Relaxed structures: Ag2In3Sn2

Films of Ag2In3Sn2 were cut with (100) or (110) faces. Each has the bulk's composition, and bare surfaces. Indices refer to the conventional cell of the ordered crystal (C2/m). The in-plane lattice was held at the bulk's, and all atoms relaxed.

Ag2In3Sn2 (C2/m), relaxed in PBEsol:
{"group": "C2/m", "cell": {"a": 5.583, "b": 3.221, "c": 18.142, "beta": 96.75}, "sites": [["Ag", "4i", 0.1444, 0, 0.9413], ["In", "2c", 0, 0, 0.5], ["In", "4i", 0.2125, 0.5, 0.6567], ["Sn", "4i", 0.0705, 0.5, 0.1864]]}

The (100) surface of Ag2In3Sn2 (C2/m), 8.3 Å film, relaxed in r2SCAN:
21
Lattice="3.2484 0 0 0 18.4267 0 0 0 20.8975" pbc="T T F"
In 0 6.108 6.379
Sn 0 3.081 7.004
Ag 1.624 0.774 7.384
In 1.624 8.768 7.491
Sn 0 14.431 8.557
In 0 11.327 8.74
Ag 1.624 16.808 8.819
In 1.624 6.084 9.232
Ag 0 0.568 9.695
Sn 1.624 3.136 9.728
In 0 8.547 10.449
Sn 1.624 13.958 11.17
Ag 0 16.526 11.202
In 1.624 11.01 11.665
Ag 1.624 0.286 12.079
In 0 5.767 12.157
Sn 0 2.663 12.34
In 1.624 8.326 13.407
Ag 1.624 16.32 13.513
Sn 0 14.013 13.893
In 0 10.986 14.518

The (100) surface of Ag2In3Sn2 (C2/m), 8.3 Å film, relaxed in PBEsol:
21
Lattice="3.2212 0 0 0 18.143 0 0 0 20.8975" pbc="T T F"
In 0 6.389 6.384
Sn 0 3.433 7.201
Ag 1.611 1.139 7.595
In 1.611 8.902 7.629
Sn 0 14.442 8.31
Ag 1.611 16.758 8.74
In 0 11.398 8.843
In 1.611 5.972 9.186
Ag 0 0.645 9.854
Sn 1.611 3.095 9.997
In 0 8.415 10.449
Sn 1.611 13.736 10.901
Ag 0 16.186 11.043
In 1.611 10.858 11.712
In 0 5.433 12.054
Ag 1.611 0.073 12.157
Sn 0 2.388 12.587
In 1.611 7.929 13.269
Ag 1.611 15.691 13.303
Sn 0 13.397 13.696
In 0 10.441 14.513

The (110) surface of Ag2In3Sn2 (C2/m), 8.4 Å film, relaxed in r2SCAN:
21
Lattice="3.2501 0.0049 0 -1.3592 18.3245 0 0 0 20.9628" pbc="T T F"
In 1.265 11.762 6.771
In -0.627 8.926 7.454
Sn 1.067 14.767 7.624
Ag 2.415 0.94 7.93
Sn 0.765 3.295 8.049
Ag -0.562 17.024 8.289
In 0.859 6.321 8.516
In -0.431 11.41 9.549
Ag 0.808 0.83 10.288
Sn -0.53 14.315 10.261
In 0.943 8.83 10.481
Sn 2.416 3.345 10.702
Ag 1.077 16.83 10.675
In 2.316 6.25 11.414
In 1.027 11.339 12.447
Ag 2.447 0.636 12.674
Sn 1.12 14.365 12.914
Ag -0.53 16.72 13.033
Sn 0.819 2.893 13.338
In 2.512 8.734 13.509
In 0.62 5.898 14.191

The (110) surface of Ag2In3Sn2 (C2/m), 8.4 Å film, relaxed in PBEsol:
21
Lattice="3.2219 0.0001 0 -1.3741 18.0485 0 0 0 20.9628" pbc="T T F"
In 0.962 11.645 6.98
Sn 0.78 3.267 7.456
In 2.516 8.835 7.553
Ag 2.404 0.995 7.991
Sn 1.037 14.509 8.133
Ag -0.578 16.822 8.293
In 0.883 6.168 8.41
In -0.661 11.314 9.699
Sn 2.399 3.321 10.135
Ag 0.799 0.835 10.331
In 0.922 8.695 10.481
Ag 1.045 16.554 10.632
Sn -0.556 14.069 10.828
In 2.504 6.075 11.264
In 0.96 11.221 12.552
Ag 2.421 0.567 12.67
Sn 0.806 2.88 12.83
Ag -0.561 16.394 12.972
In 2.549 8.555 13.41
Sn 1.063 14.122 13.507
In 0.881 5.744 13.983
